Relaxed structures: Zr2CN

In Zr2CN, every Zr atom was replaced by Ti or Hf. Each began in the structure of Zr2CN, and the atoms and the lattice relaxed within its symmetry.

Zr2CN (P-3m1), relaxed in PBE (VASP):
{"group": "P-3m1", "cell": {"a": 3.238, "c": 5.566}, "sites": [["C", "1b", 0, 0, 0.5], ["N", "1a", 0, 0, 0], ["Zr", "2d", "1/3", "2/3", 0.2536]]}

Zr2CN (P-3m1), relaxed in r2SCAN (VASP):
{"group": "P-3m1", "cell": {"a": 3.232, "c": 5.569}, "sites": [["C", "1b", 0, 0, 0.5], ["N", "1a", 0, 0, 0], ["Zr", "2d", "1/3", "2/3", 0.2539]]}

Ti2CN (P-3m1), relaxed in PBE (VASP):
{"group": "P-3m1", "cell": {"a": 2.991, "c": 5.143}, "sites": [["C", "1b", 0, 0, 0.5], ["N", "1a", 0, 0, 0], ["Ti", "2d", "1/3", "2/3", 0.2536]]}

Ti2CN (P-3m1), relaxed in PBEsol (Quantum ESPRESSO):
{"group": "P-3m1", "cell": {"a": 2.962, "c": 5.083}, "sites": [["C", "1b", 0, 0, 0.5], ["N", "1a", 0, 0, 0], ["Ti", "2d", "1/3", "2/3", 0.2527]]}

Ti2CN (P-3m1), relaxed in r2SCAN (VASP):
{"group": "P-3m1", "cell": {"a": 2.982, "c": 5.147}, "sites": [["C", "1b", 0, 0, 0.5], ["N", "1a", 0, 0, 0], ["Ti", "2d", "1/3", "2/3", 0.2538]]}

Hf2CN (P-3m1), relaxed in PBE (VASP):
{"group": "P-3m1", "cell": {"a": 3.194, "c": 5.509}, "sites": [["C", "1b", 0, 0, 0.5], ["Hf", "2d", "1/3", "2/3", 0.255], ["N", "1a", 0, 0, 0]]}

Ti2CN (P-3m1), held on the lattice of Zr2CN, relaxed in PBE (VASP):
{"group": "P-3m1", "cell": {"a": 3.238, "c": 5.566}, "sites": [["C", "1b", 0, 0, 0.5], ["N", "1a", 0, 0, 0], ["Ti", "2d", "1/3", "2/3", 0.2584]]}

Ti2CN (P-3m1), held on the lattice of Zr2CN, relaxed in PBEsol (Quantum ESPRESSO):
{"group": "P-3m1", "cell": {"a": 3.208, "c": 5.509}, "sites": [["C", "1b", 0, 0, 0.5], ["N", "1a", 0, 0, 0], ["Ti", "2d", "1/3", "2/3", 0.2575]]}

Ti2CN (P-3m1), held on the lattice of Zr2CN, relaxed in r2SCAN (VASP):
{"group": "P-3m1", "cell": {"a": 3.232, "c": 5.569}, "sites": [["C", "1b", 0, 0, 0.5], ["N", "1a", 0, 0, 0], ["Ti", "2d", "1/3", "2/3", 0.2581]]}
